Orthorhombic Sc3VO4Cl4 from first principles

This crystal was modelled from ScOCl (Pmmn) by replacing 25% of the Sc by V in an ordered pattern.

Method
Our DFT code relaxed the cell in r2SCAN+D3(BJ), with our DFT code's soft PAW datasets, plane waves to 500 eV, Gaussian smearing of 0.1 eV. That geometry also served for the hybrid HSE06+D3(BJ) (our DFT code). A copy was also relaxed with rVV10 (our DFT code).

Computing times, on virtual CPUs of a shared AMD EPYC server
Method | k-points | One run
r2SCAN+D3(BJ) (our DFT code) | 7×7×7 | 2.6 min on 2 CPUs
r2SCAN+D3(BJ) (VASP) | 7×7×7 | not given
rVV10 (our DFT code) | 7×7×7 | 3.1 min on 1 CPU
MS1 (VASP) | 7×7×7 | not given
HSE06+D3(BJ) (our DFT code) | 3×3×3 | 74 s on 2 CPUs
HSE12 (our DFT code) | 3×3×3 | 89 s on 2 CPUs
PBEsol+DMFT (w2dynamics) | 8×8×8 | not given
One run is the wall time to compute the 12-atom cell from scratch, at fixed geometry with those k-points, plus any analysis of its bands, orbitals and charges, which differs between methods. Semilocal runs correct the energies, forces and stresses of HSE06+D3(BJ) (our DFT code) and HSE12 (our DFT code) for a coarse k-mesh, and a single run's time leaves them out. DMFT's k-points and times are for primitive cells, which can have fewer atoms, and one run covers its bands and all the iterations of its loop.

The HSE06+D3(BJ) k-mesh is coarse, which can put its gap about 0.05 eV off. Bulk Sc3VO4Cl4 was computed with parallel spins. At its relaxed geometry under rVV10, the lower of two antiparallel starts ends within 15 meV per magnetic atom, so the true order is left open.

Structure
data_Sc3VO4Cl4
_symmetry_space_group_name_H-M 'Fmm2'
_symmetry_Int_Tables_number 42
_cell_length_a 6.853
_cell_length_b 7.775
_cell_length_c 16.101
_cell_angle_alpha 90
_cell_angle_beta 90
_cell_angle_gamma 90
loop_
_atom_site_label
_atom_site_fract_x
_atom_site_fract_y
_atom_site_fract_z
O1 0 0.2565 0.4782
O2 0.2516 0 0.0189
Cl1 0 0.2498 0.1703
Cl2 0.2619 0 0.3334
V1 0 0 0.942
Sc1 0 0 0.4406
Sc2 0.25 0.25 0.0578

Properties
Band gap (eV): r2SCAN+D3(BJ) gives 1.17, HSE06+D3(BJ) gives 3.32, rVV10 gives 0.52
Formation energy (eV/atom): r2SCAN+D3(BJ) gives −3.038, rVV10 gives −2.861
Spin moment per atom (μB): r2SCAN+D3(BJ) gives 0.17, HSE06+D3(BJ) gives 0.17, rVV10 gives 0.17
Volume per atom (Å³): r2SCAN+D3(BJ) gives 17.87, rVV10 gives 18.13

In r2SCAN+D3(BJ) the valence edge is mainly V d; the conduction edge is mainly V d. The hybrid HSE12 in our DFT code disagrees on the band gap, giving 4.15 eV. Dynamical mean-field theory (PBEsol+DMFT in w2dynamics; U = 5.8 eV and J = 0.64 eV on V d; a static U of 4 eV on Cl p and 8 eV on O p) describes the paramagnet at 600 K. Such results depend on U and J. The paramagnet is an insulator, but the Monte Carlo doesn't settle the size of its gap. It has unscreened d moments of up to 2.0 μB.

Stability
Its r2SCAN+D3(BJ) energy of mixing from ScOCl and VOCl in the Pmmn structure is +9 meV/atom.